Relaxed structures: ZnSnAsSb

In ZnSnAsSb, one Sn atom in 8 was replaced by In or Pb. All runs used one cell of 32 atoms, in which the atoms and the lattice relaxed.

ZnSnAsSb (Cc), relaxed in r2SCAN:
{"group": "Cc", "cell": {"a": 8.618, "b": 8.628, "c": 7.447, "beta": 125.22}, "sites": [["As", "4a", 0.3508, 0.1363, 0.2508], ["Sb", "4a", 0.375, 0.3881, 0.7495], ["Sn", "4a", 0.4753, 0.115, 0], ["Zn", "4a", 0, 0.1393, 0.9998]]}

ZnSnAsSb (Cc), relaxed in r2SCAN+rVV10:
{"group": "Cc", "cell": {"a": 8.576, "b": 8.587, "c": 7.411, "beta": 125.22}, "sites": [["As", "4a", 0.1495, 0.3633, 0.2491], ["Sb", "4a", 0.1247, 0.1116, 0.7506], ["Sn", "4a", 0.0248, 0.385, 0.5], ["Zn", "4a", 0.4999, 0.3607, 0.5002]]}

ZnSnAsSb (Cc), relaxed in HISS:
{"group": "Cc", "cell": {"a": 8.585, "b": 8.582, "c": 7.411, "beta": 125.15}, "sites": [["As", "4a", 0.3527, 0.1342, 0.2506], ["Sb", "4a", 0.3727, 0.3859, 0.7494], ["Sn", "4a", 0.4758, 0.1149, 0.0001], ["Zn", "4a", 0.4999, 0.3613, 0.4999]]}

In substituting for Sn in ZnSnAsSb (Cc), 1 in 8, relaxed in r2SCAN:
32
Lattice="0.0013 8.5969 0.0042 -8.5775 4.3001 6.0766 8.6396 -4.2942 6.116" pbc="T T T"
As 0.236 3.124 1.517
Sb 0.028 7.647 1.539
In 2.387 -0.969 3.046
Sn -1.921 3.304 3.043
Zn -2.116 7.392 3.024
Zn 2.155 3.098 3.09
Sb 6.464 0.949 4.593
As 2.405 1.176 4.59
Sb -6.434 5.253 4.578
Sb 2.178 5.274 4.569
As -1.895 5.476 4.559
Sb -2.104 9.538 4.571
As -6.215 9.77 4.564
Zn 8.604 -3.11 6.116
Sn 0.264 1.011 6.096
Zn 4.311 1.232 6.116
Sn -4.049 5.273 6.09
Sn 4.517 5.278 6.101
Zn 0.047 5.485 6.093
Sn -8.386 9.609 6.083
Zn -4.259 9.809 6.082
Sb 4.348 -0.952 7.631
As -4.048 3.122 7.589
As 0.258 7.427 7.615
Sb -4.275 7.641 7.615
As 4.571 3.134 7.654
Sb 0.027 3.348 7.653
Zn -2.147 3.099 9.121
Sn -1.903 7.607 9.139
Sn 2.404 3.312 9.155
Zn 2.194 7.401 9.151
As -1.898 1.183 10.651

In substituting for Sn in ZnSnAsSb (Cc), 1 in 8, relaxed in PBEsol:
32
Lattice="0.0015 8.555 0.0043 -8.527 4.279 6.0418 8.5953 -4.2729 6.09" pbc="T T T"
As 0.247 3.102 1.507
Sb 0.026 7.623 1.536
In 2.376 -0.967 3.034
Sn -1.908 3.284 3.026
Zn -2.102 7.351 3.009
Zn 2.142 3.079 3.075
Sb 2.159 5.24 4.543
As -1.871 5.456 4.535
Sb -2.097 9.479 4.548
As -6.167 9.729 4.537
Sb 6.422 0.931 4.575
As 2.406 1.175 4.563
Sb -6.406 5.215 4.554
Sn -8.336 9.566 6.048
Zn -4.233 9.763 6.048
Zn 8.556 -3.089 6.09
Sn 0.267 1.011 6.066
Zn 4.29 1.234 6.089
Sn -4.024 5.251 6.059
Sn 4.494 5.257 6.073
Zn 0.049 5.46 6.064
Sb 4.32 -0.933 7.594
As -4.017 3.099 7.551
As 4.561 3.114 7.618
Sb 0.021 3.343 7.617
As 0.272 7.383 7.574
Sb -4.257 7.616 7.576
Zn -2.133 3.079 9.076
Sn 2.395 3.292 9.112
Zn 2.185 7.361 9.107
Sn -1.887 7.566 9.093
As -1.872 1.184 10.596

In substituting for Sn in ZnSnAsSb (Cc), 1 in 8, relaxed in r2SCAN+rVV10:
32
Lattice="0.0013 8.5541 0.0041 -8.5349 4.2787 6.0477 8.598 -4.2729 6.0888" pbc="T T T"
As 0.238 3.106 1.509
Sb 0.027 7.613 1.533
In 2.377 -0.964 3.032
Sn -1.91 3.287 3.028
Zn -2.105 7.354 3.01
Zn 2.143 3.081 3.074
Sb 2.164 5.245 4.547
As -1.882 5.451 4.538
As -6.181 9.723 4.542
Sb 6.43 0.94 4.573
As 2.398 1.173 4.569
Sb -6.406 5.224 4.557
Sb -2.096 9.487 4.551
Zn 8.561 -3.092 6.088
Sn 0.264 1.007 6.068
Zn 4.291 1.228 6.09
Sn -4.028 5.247 6.061
Sn 4.496 5.252 6.073
Zn 0.046 5.458 6.066
Sn -8.343 9.561 6.053
Zn -4.239 9.759 6.051
Sb 4.325 -0.944 7.597
As -4.026 3.103 7.553
As 4.553 3.117 7.621
Sb 0.024 3.335 7.619
As 0.261 7.388 7.579
Sb -4.257 7.606 7.58
Zn -2.137 3.082 9.08
Sn 2.393 3.295 9.113
Zn 2.183 7.363 9.109
Sn -1.892 7.569 9.097
As -1.885 1.18 10.602

In substituting for Sn in ZnSnAsSb (Cc), 1 in 8, relaxed in HSE06:
32
Lattice="0.0004 8.6103 0.004 -8.5914 4.3076 6.095 8.6604 -4.302 6.1443" pbc="T T T"
As 0.222 3.144 1.523
Sb 0.04 7.645 1.54
Zn -2.116 7.405 3.034
In 2.39 -0.973 3.057
Zn 2.163 3.103 3.102
Sn -1.925 3.307 3.055
Sb 6.494 0.961 4.613
As 2.398 1.164 4.614
Sb -6.428 5.276 4.592
Sb 2.198 5.292 4.591
As -1.912 5.47 4.575
Sb -2.089 9.566 4.586
As -6.241 9.769 4.579
Zn 8.626 -3.118 6.142
Sn 0.264 1.016 6.122
Zn 4.325 1.232 6.142
Sn -4.056 5.284 6.111
Sn 4.526 5.288 6.129
Zn 0.051 5.491 6.117
Sn -8.403 9.625 6.1
Zn -4.261 9.823 6.101
As -4.065 3.142 7.613
As 0.247 7.456 7.646
Sb -4.263 7.64 7.64
Sb 4.378 -0.967 7.663
As 4.568 3.155 7.687
Sb 0.046 3.34 7.683
Zn -2.146 3.106 9.154
Sn 2.41 3.315 9.192
Zn 2.206 7.414 9.186
Sn -1.906 7.616 9.175
As -1.912 1.169 10.69

Pb substituting for Sn in ZnSnAsSb (Cc), 1 in 8, relaxed in r2SCAN:
32
Lattice="-0.0004 8.6469 0.002 -8.6193 4.3253 6.1019 8.6505 -4.3225 6.0995" pbc="T T T"
As 0.215 3.144 1.513
Sb -0.044 7.68 1.483
Zn 2.161 3.119 3.047
Sn -1.935 3.33 3.048
Pb 2.381 -1.003 3.054
Zn -2.141 7.437 3.056
Sb 6.47 0.967 4.574
As 2.382 1.235 4.617
Sb 2.161 5.236 4.628
Sb -6.462 5.292 4.58
As -1.921 5.504 4.566
Sb -2.13 9.612 4.571
As -6.255 9.828 4.57
Sn 0.225 1.015 6.119
Zn 4.335 1.22 6.123
Sn -4.076 5.319 6.088
Sn 4.548 5.309 6.117
Zn 0.004 5.531 6.123
Sn -8.417 9.638 6.089
Zn -4.294 9.837 6.079
Sb 4.336 -0.967 7.629
As -4.028 3.134 7.564
As 4.558 3.148 7.645
As 0.228 7.479 7.627
Sb -4.302 7.676 7.624
Sb 0.016 3.366 7.654
Zn -2.146 3.125 9.151
Sn 2.398 3.332 9.159
Zn 2.18 7.447 9.154
Sn -1.93 7.655 9.153
As -1.934 1.185 10.663
Zn 0.021 1.215 12.184

Pb substituting for Sn in ZnSnAsSb (Cc), 1 in 8, relaxed in PBEsol:
32
Lattice="-0.0001 8.6097 0.0014 -8.5703 4.3059 6.0652 8.6078 -4.3039 6.0726" pbc="T T T"
As 0.225 3.124 1.503
Sb -0.05 7.66 1.475
Pb 2.37 -1.005 3.039
Zn 2.15 3.1 3.031
Sn -1.924 3.312 3.032
Zn -2.129 7.402 3.04
As -1.898 5.487 4.54
Sb -2.124 9.559 4.547
As -6.209 9.793 4.54
Sb 6.43 0.952 4.554
As 2.384 1.233 4.588
Sb 2.142 5.2 4.605
Zn -4.27 9.795 6.045
Sn 0.229 1.013 6.088
Zn 4.314 1.218 6.093
Sn -4.052 5.299 6.055
Sn 4.527 5.29 6.089
Zn 0.005 5.512 6.092
Sn -8.369 9.6 6.053
As -3.994 3.111 7.522
Sb 4.308 -0.95 7.592
As 4.549 3.127 7.606
Sb 0.011 3.363 7.613
As 0.243 7.439 7.585
Sb -4.283 7.654 7.583
Zn -2.132 3.107 9.104
Sn 2.389 3.314 9.112
Zn 2.172 7.41 9.107
Sn -1.914 7.618 9.105
Sb 2.173 0.954 10.625
As -1.908 1.186 10.606
Zn 0.026 1.216 12.12

Pb substituting for Sn in ZnSnAsSb (Cc), 1 in 8, relaxed in r2SCAN+rVV10:
32
Lattice="-0.0007 8.6022 0.0021 -8.578 4.3033 6.0746 8.6053 -4.3003 6.0668" pbc="T T T"
As 0.216 3.126 1.506
Sb -0.046 7.643 1.475
Pb 2.37 -0.998 3.037
Zn 2.149 3.102 3.031
Sn -1.925 3.313 3.034
Zn -2.13 7.398 3.042
As -1.91 5.477 4.545
Sb -2.125 9.559 4.55
As -6.223 9.779 4.549
Sb 6.432 0.959 4.55
As 2.371 1.23 4.592
Sb 2.144 5.207 4.605
Sb -6.435 5.263 4.56
Sn 0.223 1.009 6.088
Zn 4.311 1.214 6.092
Sn -4.057 5.292 6.06
Sn 4.524 5.282 6.085
Zn 0.001 5.504 6.094
Sn -8.375 9.588 6.061
Zn -4.275 9.786 6.051
As -4.008 3.115 7.528
Sb 4.308 -0.959 7.591
As 4.536 3.129 7.606
Sb 0.01 3.351 7.616
As 0.227 7.438 7.59
Sb -4.287 7.64 7.589
Zn -2.139 3.108 9.108
Sn 2.385 3.315 9.112
Zn 2.165 7.407 9.109
Sn -1.922 7.616 9.108
As -1.925 1.182 10.612
Zn 0.017 1.212 12.124

Pb substituting for Sn in ZnSnAsSb (Cc), 1 in 8, relaxed in HSE06:
32
Lattice="0.0001 8.6499 0.0013 -8.6308 4.3258 6.1099 8.6703 -4.324 6.1197" pbc="T T T"
As 0.202 3.166 1.52
Sb -0.028 7.667 1.486
Pb 2.378 -1.008 3.055
Zn 2.174 3.121 3.053
Sn -1.941 3.329 3.052
Zn -2.142 7.442 3.062
Sb 6.501 0.985 4.59
As 2.375 1.209 4.624
Sb -6.454 5.309 4.585
Sb 2.186 5.257 4.636
As -1.936 5.486 4.579
Sb -2.116 9.632 4.582
As -6.279 9.812 4.578
Sn 0.227 1.016 6.129
Zn 4.351 1.215 6.137
Sn -4.084 5.324 6.098
Sn 4.558 5.314 6.132
Zn 0.016 5.531 6.136
Sn -8.432 9.641 6.094
Zn -4.294 9.838 6.091
As -4.051 3.154 7.588
As 0.22 7.5 7.646
Sb -4.287 7.663 7.639
Sb 4.365 -0.984 7.651
As 4.552 3.167 7.666
Sb 0.034 3.35 7.671
Zn -2.138 3.126 9.175
Sn 2.401 3.331 9.178
Zn 2.195 7.45 9.174
Sn -1.929 7.655 9.169
As -1.943 1.163 10.693
Zn 0.038 1.217 12.212

Pb substituting for Sn in ZnSnAsSb (Cc), 1 in 8, relaxed in HISS:
32
Lattice="0 8.5964 0.0013 -8.5775 4.2992 6.0691 8.6167 -4.2973 6.0789" pbc="T T T"
As 0.199 3.146 1.511
Sb -0.024 7.616 1.478
Pb 2.363 -0.997 3.033
Zn 2.16 3.104 3.036
Sn -1.928 3.311 3.033
Zn -2.132 7.398 3.04
As -1.928 5.452 4.548
As -6.242 9.75 4.548
As 2.358 1.196 4.592
Sb 2.176 5.234 4.601
Sb -6.411 5.28 4.555
Sb -2.102 9.575 4.551
Sn 0.225 1.004 6.088
Zn 4.323 1.204 6.095
Sn -4.059 5.29 6.059
Sn 4.53 5.28 6.09
Zn 0.015 5.495 6.093
Sn -8.379 9.579 6.055
Zn -4.269 9.778 6.053
As -4.031 3.137 7.54
Sb 4.341 -0.98 7.6
As 4.521 3.148 7.612
Sb 0.038 3.325 7.615
As 0.216 7.453 7.596
Sb -4.258 7.614 7.589
Zn -2.123 3.108 9.111
Sn 2.387 3.312 9.117
Zn 2.181 7.405 9.115
Sn -1.917 7.611 9.11
As -1.932 1.156 10.621
Sb -2.112 5.28 10.627
Zn 0.037 1.206 12.132
